Computed properties of Ta2Zr2CN (P3m1)

This crystal was derived from Ta2Nb2CN (P3m1; itself made from Ta2N by substitution) by replacing Nb by Zr.

How was it computed?
Structure relaxed by r2SCAN in a DFT program. Relaxed separately: PBEsol.

Computing times, on virtual CPUs of a shared AMD EPYC server
Method | k-points | One run
r2SCAN | 13×13×4 | 46 s on 1 CPU
PBEsol | 13×13×4 | 35 s on 1 CPU
r2SCAN+SOC | 13×13×4 | 2 min on 1 CPU
HSE06 | 11×11×3 | 49 s on 4 CPUs
One run is the wall time to compute the 6-atom cell from scratch, at fixed geometry with those k-points, plus any analysis of its bands, orbitals and charges, which differs between methods.

The formation energy's elemental references include diamond-cubic C. The plasma energy is the unscreened one, from the bands' slopes on the Fermi surface, which was sampled on a fine grid of its own, and not on the k-mesh. It is not the plasmon's energy, which is shifted by transitions between bands. Among metals that have been measured, Drude fits to optical data mostly come within 10% of such values for simple and noble metals. They are up to about 40% lower for transition metals and their compounds, and lower still for strongly correlated ones. The mean over directions is a root mean square. Spin-orbit coupling can matter with Ta: in tests on metals with 5d elements, it lowered the plasma energy by 5% typically and 17% at most. The resistivity is only the part that phonons cause in a perfect, ordered crystal, by the Boltzmann equation with harmonic phonons and no thermal expansion. In tests, half of 74 compounds measured 1.1 to 2 times r2SCAN's value, or 1.2 to 2.1 times PBEsol's, in part from their defects. A quarter measured more, carbides often several times as much, and a few about a third less than was computed. Spin-orbit coupling is left out, and can matter with Ta: in tests with Ta, W, Re, Ir and Pt, leaving it out put the resistivity 4 to 36% low. The mean over directions is the inverse of the mean conductivity, and is near a polycrystal's value.

Where are the atoms?
Trigonal, P3m1 (No. 156), with a = 3.180 Å, c = 10.266 Å
C 1a (0, 0, 0.5181)
N 1a (0, 0, 0.9829)
Zr 1c (2/3, 1/3, 0.3814), 1b (1/3, 2/3, 0.1156)
Ta 1c (2/3, 1/3, 0.8685), 1b (1/3, 2/3, 0.6336)

What does the calculation predict?
Formation energy (eV/atom): r2SCAN gives −0.930, PBEsol gives −0.896
Volume per atom (Å³): r2SCAN gives 14.99, PBEsol gives 14.68
Resistivity from phonons at 300 K (mean over directions), in μΩ cm: PBEsol gives 70.8
Drude plasma energy (mean over directions), in eV: r2SCAN gives 2.90, PBEsol gives 2.85

It has no band gap in r2SCAN, and the states at the Fermi level are mainly Zr d and Ta d. It has none in HSE06 either.

What is known of its stability?
At 0 K, PBEsol finds no imaginary vibration in a supercell of 300 atoms.